Relaxed structures: Zn2Mn3O8

In Zn2Mn3O8, one Zn atom in 4 (6-fold site) was replaced by Al or Cu. All runs used one cell of 26 atoms, in which the atoms and the lattice relaxed.

Al substituting for Zn (6-fold site) in Zn2Mn3O8 (P63mc), 1 in 4, spin-polarized, relaxed in PBEsol (Quantum ESPRESSO):
{"group": "P3m1", "cell": {"a": 5.685, "c": 9.115}, "sites": [["Al", "1b", "1/3", "2/3", 0.5272], ["Mn", "3d", 0.1629, 0.3258, 0.2505], ["Mn", "3d", 0.3292, 0.1646, 0.7388], ["O", "1a", 0, 0, 0.358], ["O", "1a", 0, 0, 0.8426], ["O", "1b", "1/3", "2/3", 0.1415], ["O", "1c", "2/3", "1/3", 0.6332], ["O", "3d", 0.045, 0.5225, 0.3775], ["O", "3d", 0.1664, 0.3329, 0.6315], ["O", "3d", 0.3192, 0.1596, 0.1469], ["O", "3d", 0.518, 0.036, 0.8592], ["Zn", "1b", "1/3", "2/3", 0.9234], ["Zn", "1c", "2/3", "1/3", 0.0304], ["Zn", "1c", "2/3", "1/3", 0.4175]]}

Cu substituting for Zn (6-fold site) in Zn2Mn3O8 (P63mc), 1 in 4, spin-polarized, relaxed in PBEsol (Quantum ESPRESSO):
{"group": "P3m1", "cell": {"a": 5.714, "c": 9.193}, "sites": [["Cu", "1b", "1/3", "2/3", 0.5349], ["Mn", "3d", 0.1636, 0.3271, 0.2469], ["Mn", "3d", 0.3267, 0.1633, 0.7433], ["O", "1a", 0, 0, 0.3529], ["O", "1a", 0, 0, 0.85], ["O", "1b", "1/3", "2/3", 0.1387], ["O", "1c", "2/3", "1/3", 0.6366], ["O", "3d", 0.0384, 0.5192, 0.3656], ["O", "3d", 0.1571, 0.3142, 0.6385], ["O", "3d", 0.3159, 0.158, 0.1438], ["O", "3d", 0.5179, 0.0357, 0.8617], ["Zn", "1b", "1/3", "2/3", 0.9212], ["Zn", "1c", "2/3", "1/3", 0.0318], ["Zn", "1c", "2/3", "1/3", 0.4216]]}
